Crystal record: TaTiC (Cm)

TaTiC was modelled from TaVC (Cm; itself made from Ta2N by substitution) by replacing V by Ti.

How was it computed?
Our DFT code relaxed the cell in r2SCAN, with our DFT code's soft PAW datasets, plane waves to 500 eV, Gaussian smearing of 0.1 eV. A copy was also relaxed with the hybrid HSE06 (our DFT code).

Computing times, on virtual CPUs of a shared AMD EPYC server
Method | k-points | One run
r2SCAN (our DFT code) | 7×7×7 | 2 min on 1 CPU
SCAN+rVV10 (VASP) | 7×7×7 | not given
r2SCAN+SOC (our DFT code) | 7×7×7 | 3.3 min on 12 CPUs
HSE06 (our DFT code) | 7×7×7 | 1.9 min on 6 CPUs
HISS (our DFT code) | 7×7×7 | 2 min on 6 CPUs
PBEsol+DMFT (w2dynamics) | 8×8×8 | not given
One run is the wall time to compute the 9-atom cell from scratch, at fixed geometry with those k-points, plus any analysis of its bands, orbitals and charges, which differs between methods. DMFT's k-points and times are for primitive cells, which can have fewer atoms, and one run covers its bands and all the iterations of its loop.

The formation energy's elemental references include diamond-cubic C. The resistivity is only the part that phonons cause in a perfect, ordered crystal, by the Boltzmann equation with harmonic phonons and no thermal expansion. In tests, half of 74 compounds measured 1.1 to 2 times r2SCAN's value, or 1.2 to 2.1 times PBEsol's, in part from their defects. A quarter measured more, carbides often several times as much, and a few about a third less than was computed. Spin-orbit coupling is left out, and can matter with Ta: in tests with Ta, W, Re, Ir and Pt, leaving it out put the resistivity 4 to 36% low. With a mean free path under about 3 nm a real metal's resistivity begins to saturate. That is left out, and may be why PBEsol puts titanium's and vanadium's about 25% high. Vanadium's is 60% high in r2SCAN, which makes its coupling too strong. The mean over directions is the inverse of the mean conductivity, and is near a polycrystal's value. HSE06 tends to make a metal's bands too wide and its moments too large, so a GGA is often nearer to measurement.

Where are the atoms?
The crystal is monoclinic (Cm). Its primitive cell in JSON:
{"lattice_angstrom": [[2.6583, -4.631, -0.0044], [2.6583, 4.631, -0.0044], [-0.0084, 0.0, 4.9043]], "species": ["C", "C", "C", "Ti", "Ti", "Ti", "Ta", "Ta", "Ta"], "fractional": [[0.3265, 0.6589, 0.4974], [0.6589, 0.3265, 0.4974], [0.0056, 0.0056, 0.0035], [0.9983, 0.3373, 0.2478], [0.3373, 0.9983, 0.2478], [0.3354, 0.3354, 0.7516], [0.6715, 0.6715, 0.2609], [0.0003, 0.6662, 0.7468], [0.6662, 0.0003, 0.7468]]}

What is known of its stability?
At 0 K, r2SCAN finds no imaginary vibration in a supercell of 108 atoms.

What does the calculation predict?
Formation energy (eV/atom): r2SCAN gives −0.677, HSE06 gives −0.690
Volume per atom (Å³): r2SCAN gives 13.42, HSE06 gives 13.28
Resistivity from phonons at 300 K (mean over directions), in μΩ cm: r2SCAN gives 126.2

It has no band gap in r2SCAN, and the states at the Fermi level are mainly Ti d and Ta d. It has none in HSE06 or HISS either. Dynamical mean-field theory (PBEsol+DMFT in w2dynamics; U = 3.7 eV and J = 0.57 eV on Ti d) describes the paramagnet at 600 K. Such results depend on U and J. The paramagnet is a Fermi liquid. It has a mass enhancement of 1.1 and no large unscreened d moment.